Computed properties of HfZrTi2N4 (Cccm)

HfZrTi2N4 was modelled from HfZrTi2N4 (I-4m2; itself made from HfN by substitution) by rearranging the Ti and Zr atoms into a pattern of space group Cccm.

Method
We optimised the atoms and lattice with plane-wave r2SCAN in VASP, keeping the symmetry. For comparison we relaxed it with PBE (GPAW) and the machine-learned potential MACE-MPA-0.

Computing times, on virtual CPUs of a shared server
Method | k-points | One run
r2SCAN (VASP) | 6×6×5 | not given
r2SCAN (GPAW) | 6×6×5 | 16 min on 8 CPUs
PBE (GPAW) | 6×6×5 | 6.4 min on 8 CPUs
LAK (VASP) | 6×6×5 | not given
MACE-MPA-0 | n/a | 1 s on 1 CPU
One run is the wall time to compute the 16-atom cell from scratch, at fixed geometry with those k-points, plus any analysis of its bands, orbitals and charges, which differs between methods.

The density of states is a broadened average over interpolated bands, and can be 20% or more from the value at the Fermi level itself.

Structure
The crystal is orthorhombic (Cccm). Its primitive cell in extended XYZ format, in Å:
16
Lattice="2.2062 2.2062 -4.4049 2.2062 2.2062 4.4049 4.4126 -4.4126 0" pbc="T T T"
N 2.255 2.255 -2.21
N 4.364 -0.049 2.195
N 6.619 0 -0.05
N 2.206 0 0.05
N 2.157 2.157 2.21
N 4.461 0.049 -2.195
N 4.413 -2.206 0.05
N 4.412 2.206 -0.05
Ti 0 0 0
Ti 4.412 0 0
Ti 4.413 -2.206 2.202
Ti 2.206 0 2.202
Zr 2.206 0 -2.202
Zr 4.413 -2.206 -2.202
Hf 2.206 2.206 0
Hf 2.206 -2.206 0

Stability
At 0 K, MACE-MPA-0 finds no imaginary vibration in a supercell of 64 atoms.

Properties
Property | r2SCAN | PBE | MACE-MPA-0
Formation energy (eV/atom) | −1.952 | −1.676 | −1.746
Volume per atom (Å³) | 10.72 | 10.83 | 10.83
Bulk modulus (GPa) | n/a | n/a | 256
Density of states within 0.4 eV of E_F (states/eV per atom) | 0.38 | 0.40 | n/a

It has no band gap in r2SCAN, and the states at the Fermi level are mainly Ti d.